Relaxed structures: Sc4AsTeSe3

The Te and Se atoms of Sc4AsTeSe3 were arranged in different patterns on the sites that they share. All patterns used one cell of 18 atoms with 8 of these sites, and the atoms and the lattice relaxed.

Sc4AsTeSe3 (P1), Cm order, relaxed in r2SCAN:
18
Lattice="-4.3571 4.2881 2.809 4.4007 4.3317 2.8092 0.0434 8.6175 -5.6148" pbc="T T T"
Te 0.841 6.144 -2.807
Se -0.799 11.231 -2.806
Sc 1.921 12.045 -2.806
As 4.409 12.934 -2.806
Sc -0.756 2.501 0
Se 1.754 3.445 0.001
Se -1.651 5.145 0.001
Sc 0.915 6.121 0.001
Sc -2.479 7.714 0.002
As 0.009 8.603 0.002
Sc 2.471 9.424 0.002
Sc -0.713 11.12 0.002
Se 1.797 12.064 0.003
Se -1.608 13.764 0.003
Sc 0.959 14.74 0.003
Sc -1.929 5.094 2.809
Te 0.841 6.145 2.81
Se -0.799 11.232 2.81

Sc4AsTeSe3 (P1), Cm order, relaxed in PBEsol:
18
Lattice="-4.2854 4.2157 2.7706 4.3332 4.2631 2.7712 0.047 8.4761 -5.5376" pbc="T T T"
Te 0.811 6.112 -2.769
Se -0.765 10.998 -2.767
Sc 1.856 11.865 -2.767
As 4.342 12.715 -2.767
Sc -0.733 2.482 0
Se -1.657 5.05 0.001
Sc 0.903 5.983 0.001
Sc -2.477 7.603 0.002
As 0.009 8.453 0.002
Sc 2.465 9.259 0.003
Sc -0.685 10.959 0.002
Se 1.822 11.877 0.003
Se -1.61 13.528 0.003
Sc 0.95 14.46 0.004
Sc -1.868 4.997 2.771
Te 0.812 6.113 2.771
Se -2.511 7.615 2.772
Se -0.764 11 2.772

Sc4AsTeSe3 (P-1), P-1 order with 44% unlike pairs, relaxed in PBEsol:
{"group": "P-1", "cell": {"a": 6.626, "b": 6.684, "c": 10.12, "alpha": 71.82, "beta": 72.3, "gamma": 80.84}, "sites": [["As", "2i", 0.2381, 0.2479, 0.2583], ["Sc", "2i", 0.003, 0.1824, 0.1125], ["Sc", "2i", 0.0058, 0.5896, 0.3016], ["Sc", "2i", 0.4802, 0.922, 0.2052], ["Sc", "2i", 0.4842, 0.2921, 0.4041], ["Se", "2i", 0.2483, 0.8478, 0.0501], ["Se", "2i", 0.25, 0.052, 0.6488], ["Se", "2i", 0.2515, 0.6489, 0.4518], ["Te", "2i", 0.2712, 0.4485, 0.8607]]}

Sc4AsTeSe3 (P-1), P-1 order with 39% unlike pairs, relaxed in r2SCAN:
{"group": "P-1", "cell": {"a": 6.729, "b": 6.773, "c": 10.401, "alpha": 108.83, "beta": 101.54, "gamma": 100.59}, "sites": [["As", "2i", 0.2564, 0.0078, 0.2595], ["Sc", "2i", 0.0789, 0.1867, 0.6914], ["Sc", "2i", 0.2058, 0.388, 0.3952], ["Sc", "2i", 0.291, 0.6289, 0.1141], ["Sc", "2i", 0.4041, 0.7942, 0.7837], ["Se", "2i", 0.0525, 0.5879, 0.8428], ["Se", "2i", 0.1446, 0.7931, 0.5485], ["Se", "2i", 0.4467, 0.3975, 0.6488], ["Te", "2i", 0.3341, 0.1947, 0.9536]]}

Sc4AsTeSe3 (P-1), P-1 order with 39% unlike pairs, relaxed in PBEsol:
{"group": "P-1", "cell": {"a": 6.618, "b": 6.668, "c": 10.252, "alpha": 108.89, "beta": 101.32, "gamma": 100.64}, "sites": [["As", "2i", 0.2557, 0.0085, 0.2588], ["Sc", "2i", 0.0826, 0.19, 0.6917], ["Sc", "2i", 0.2027, 0.3913, 0.3974], ["Sc", "2i", 0.2952, 0.6273, 0.1121], ["Sc", "2i", 0.401, 0.7883, 0.7831], ["Se", "2i", 0.0517, 0.5928, 0.8453], ["Se", "2i", 0.1517, 0.7969, 0.5475], ["Se", "2i", 0.4481, 0.3895, 0.6461], ["Te", "2i", 0.3257, 0.1889, 0.9549]]}

Sc4AsTeSe3 (P1), P1 order, relaxed in PBEsol:
18
Lattice="-4.3171 4.2598 2.7592 4.2516 4.2929 2.7569 -0.0626 8.5611 -5.529" pbc="T T T"
Se 0.753 5.96 -2.778
Se 2.465 9.358 -2.754
Se -0.964 11.041 -2.762
Sc 1.64 11.916 -2.659
As 4.108 12.804 -2.71
Sc 0.725 6.145 -0.123
Sc -2.6 7.675 -0.1
As -0.126 8.574 -0.058
Sc -0.814 2.471 -0.007
Se -1.763 5.083 -0.023
Se 3.35 6.859 -0.015
Sc 2.366 9.371 -0.008
Sc -0.961 11.042 -0.006
Se 1.583 11.974 0
Sc 0.675 14.593 0.087
Sc -1.937 4.942 2.758
Te 0.708 6.07 2.755
Te -2.468 7.751 2.762
